Relaxed structures: Ga8As3Sb5

Shear strain was applied to Ga8As3Sb5 between [11-20] and [1-100]. The strain is the decrease of the right angle between them, in hundredths of a radian. Only the atoms relaxed in the strained cells.

Ga8As3Sb5 (P3m1), relaxed in r2SCAN (VASP):
{"group": "P3m1", "cell": {"a": 4.206, "c": 27.734}, "sites": [["As", "1b", "1/3", "2/3", 0.092], ["As", "1b", "1/3", "2/3", 0.3384], ["As", "1c", "2/3", "1/3", 0.9754], ["Ga", "1b", "1/3", "2/3", 0.0028], ["Ga", "1b", "1/3", "2/3", 0.2493], ["Ga", "1b", "1/3", "2/3", 0.4961], ["Ga", "1b", "1/3", "2/3", 0.7564], ["Ga", "1c", "2/3", "1/3", 0.1189], ["Ga", "1c", "2/3", "1/3", 0.3655], ["Ga", "1c", "2/3", "1/3", 0.6262], ["Ga", "1c", "2/3", "1/3", 0.8866], ["Sb", "1b", "1/3", "2/3", 0.5918], ["Sb", "1b", "1/3", "2/3", 0.8518], ["Sb", "1c", "2/3", "1/3", 0.215], ["Sb", "1c", "2/3", "1/3", 0.4618], ["Sb", "1c", "2/3", "1/3", 0.7218]]}

Ga8As3Sb5 (P3m1), relaxed in PBEsol (VASP):
{"group": "P3m1", "cell": {"a": 4.194, "c": 27.64}, "sites": [["As", "1b", "1/3", "2/3", 0.092], ["As", "1b", "1/3", "2/3", 0.3387], ["As", "1c", "2/3", "1/3", 0.9754], ["Ga", "1b", "1/3", "2/3", 0.0025], ["Ga", "1b", "1/3", "2/3", 0.2494], ["Ga", "1b", "1/3", "2/3", 0.4962], ["Ga", "1b", "1/3", "2/3", 0.7564], ["Ga", "1c", "2/3", "1/3", 0.1189], ["Ga", "1c", "2/3", "1/3", 0.3655], ["Ga", "1c", "2/3", "1/3", 0.6263], ["Ga", "1c", "2/3", "1/3", 0.8864], ["Sb", "1b", "1/3", "2/3", 0.5918], ["Sb", "1b", "1/3", "2/3", 0.8517], ["Sb", "1c", "2/3", "1/3", 0.215], ["Sb", "1c", "2/3", "1/3", 0.4619], ["Sb", "1c", "2/3", "1/3", 0.7218]]}

Ga8As3Sb5 (P3m1), +0.75% shear strain between [11-20] and [1-100], relaxed in r2SCAN (VASP):
16
Lattice="2.1169 3.6507 0 2.0895 -3.635 0 0 0 -27.7335" pbc="T T T"
As 2.113 1.222 -27.052
Ga 2.108 1.222 -24.59
Sb 2.093 -1.207 -23.624
Ga 2.099 -1.206 -20.978
Sb 2.114 1.222 -20.018
Ga 2.108 1.222 -17.367
Sb 2.093 -1.206 -16.413
Ga 2.099 -1.206 -13.758
Sb 2.115 1.222 -12.808
Ga 2.106 1.222 -10.136
As 2.094 -1.206 -9.385
Ga 2.1 -1.206 -6.913
Sb 2.116 1.222 -5.963
Ga 2.103 1.222 -3.299
As 2.09 -1.207 -2.551
Ga 2.1 -1.206 -0.076

Ga8As3Sb5 (P3m1), +0.75% shear strain between [11-20] and [1-100], relaxed in PBEsol (VASP):
16
Lattice="2.1107 3.6402 0 2.0835 -3.6245 0 0 0 -27.6399" pbc="T T T"
As 2.109 1.218 -26.96
Ga 2.101 1.219 -24.501
Sb 2.086 -1.203 -23.541
Ga 2.093 -1.203 -20.906
Sb 2.108 1.219 -19.949
Ga 2.102 1.219 -17.31
Sb 2.087 -1.203 -16.358
Ga 2.093 -1.203 -13.714
Sb 2.109 1.219 -12.766
Ga 2.099 1.219 -10.104
As 2.086 -1.203 -9.361
Ga 2.094 -1.203 -6.893
Sb 2.109 1.219 -5.943
Ga 2.098 1.219 -3.286
As 2.085 -1.203 -2.544
Ga 2.095 -1.203 -0.068

Ga8As3Sb5 (P3m1), +1.5% shear strain between [11-20] and [1-100], relaxed in r2SCAN (VASP):
16
Lattice="2.1305 3.6586 0 2.0759 -3.6271 0 0 0 -27.7335" pbc="T T T"
As 2.122 1.23 -27.052
Ga 2.114 1.229 -24.59
Sb 2.083 -1.199 -23.624
Ga 2.094 -1.198 -20.978
Sb 2.125 1.23 -20.018
Ga 2.112 1.231 -17.367
Sb 2.081 -1.198 -16.413
Ga 2.096 -1.199 -13.758
Sb 2.127 1.23 -12.808
Ga 2.109 1.231 -10.136
As 2.083 -1.198 -9.385
Ga 2.097 -1.198 -6.913
Sb 2.128 1.23 -5.963
Ga 2.106 1.229 -3.299
As 2.08 -1.199 -2.551
Ga 2.096 -1.199 -0.076

Ga8As3Sb5 (P3m1), +1.5% shear strain between [11-20] and [1-100], relaxed in PBEsol (VASP):
16
Lattice="2.1244 3.6481 0 2.0699 -3.6166 0 0 0 -27.6399" pbc="T T T"
As 2.12 1.226 -26.96
Ga 2.105 1.227 -24.501
Sb 2.074 -1.195 -23.541
Ga 2.089 -1.196 -20.906
Sb 2.12 1.226 -19.949
Ga 2.107 1.227 -17.31
Sb 2.076 -1.195 -16.358
Ga 2.09 -1.196 -13.715
Sb 2.121 1.226 -12.766
Ga 2.1 1.227 -10.104
As 2.074 -1.194 -9.361
Ga 2.09 -1.195 -6.893
Sb 2.122 1.226 -5.943
Ga 2.099 1.227 -3.286
As 2.072 -1.194 -2.543
Ga 2.094 -1.195 -0.068

Ga8As3Sb5 (P3m1), +2.25% shear strain between [11-20] and [1-100], relaxed in r2SCAN (VASP):
16
Lattice="2.1442 3.6665 0 2.0622 -3.6192 0 0 0 -27.7335" pbc="T T T"
As 2.132 1.236 -27.051
Ga 2.12 1.236 -24.589
Sb 2.074 -1.192 -23.624
Ga 2.089 -1.19 -20.978
Sb 2.135 1.238 -20.018
Ga 2.117 1.238 -17.367
Sb 2.07 -1.19 -16.413
Ga 2.091 -1.191 -13.758
Sb 2.137 1.238 -12.808
Ga 2.111 1.24 -10.136
As 2.072 -1.188 -9.385
Ga 2.092 -1.189 -6.913
Sb 2.139 1.239 -5.963
Ga 2.108 1.237 -3.299
As 2.069 -1.191 -2.551
Ga 2.093 -1.192 -0.076

Ga8As3Sb5 (P3m1), +2.25% shear strain between [11-20] and [1-100], relaxed in PBEsol (VASP):
16
Lattice="2.138 3.6559 0 2.0563 -3.6087 0 0 0 -27.6399" pbc="T T T"
As 2.132 1.233 -26.96
Ga 2.11 1.235 -24.501
Sb 2.063 -1.186 -23.541
Ga 2.085 -1.189 -20.906
Sb 2.132 1.233 -19.949
Ga 2.111 1.235 -17.31
Sb 2.065 -1.186 -16.358
Ga 2.087 -1.188 -13.714
Sb 2.134 1.233 -12.766
Ga 2.102 1.235 -10.104
As 2.062 -1.186 -9.36
Ga 2.087 -1.188 -6.893
Sb 2.134 1.234 -5.943
Ga 2.1 1.236 -3.286
As 2.06 -1.185 -2.543
Ga 2.092 -1.188 -0.068
